Relaxed structures: CdZnTe2

Films of CdZnTe2 with (11-20) faces were cut to different thicknesses. Each has the bulk's composition, and bare surfaces. Indices refer to the conventional cell of the ordered crystal (R3m). On the cubic axes of the simpler crystal in which Zn and Cd aren't told apart, (11-20) is of the type {110}. The in-plane lattice was held at the bulk's, and all atoms relaxed.

The (11-20) surface of CdZnTe2 (R3m), 4.4 Å film, relaxed in PBEsol (VASP):
8
Lattice="7.7269 0 0 -2.5423 7.2436 0 0 0 15.2161" pbc="T T F"
Te 1.017 4.609 6.147
Te 6.344 1.089 6.371
Zn -1.057 3.516 7.244
Cd 1.499 7.084 7.297
Cd 2.77 3.462 7.919
Zn -2.328 7.138 7.972
Te 5.072 4.711 8.845
Te 2.288 0.987 9.069

The (11-20) surface of CdZnTe2 (R3m), 6.6 Å film, relaxed in PBEsol (VASP):
12
Lattice="7.7269 0 0 -2.5423 7.2436 0 0 0 17.4322" pbc="T T F"
Te 1.192 4.449 6.225
Te 6.534 0.983 6.413
Cd 1.536 7.086 6.922
Zn -1.047 3.486 7.062
Zn 7.516 0.161 8.716
Te 2.314 0.983 8.716
Cd 2.348 3.8 8.716
Te 5.067 4.701 8.716
Zn -1.047 3.486 10.37
Cd 1.536 7.086 10.51
Te 6.534 0.983 11.019
Te 1.192 4.449 11.207

The (11-20) surface of CdZnTe2 (R3m), 8.9 Å film, relaxed in PBEsol (VASP):
16
Lattice="7.7269 0 0 -2.5423 7.2436 0 0 0 19.6482" pbc="T T F"
Te 1.157 4.478 6.094
Te 6.536 0.966 6.442
Zn -0.985 3.463 7.121
Cd 1.571 7.026 7.063
Cd 2.475 3.727 8.432
Zn 7.607 0.09 8.654
Te 5.134 4.651 8.774
Te 2.378 0.952 8.854
Te 1.107 4.574 10.794
Te 6.406 1.029 10.874
Zn 6.336 3.712 10.995
Cd 3.746 0.105 11.216
Zn -2.257 7.085 12.528
Cd 2.842 3.404 12.585
Te 5.265 4.588 13.206
Te 2.428 0.856 13.554
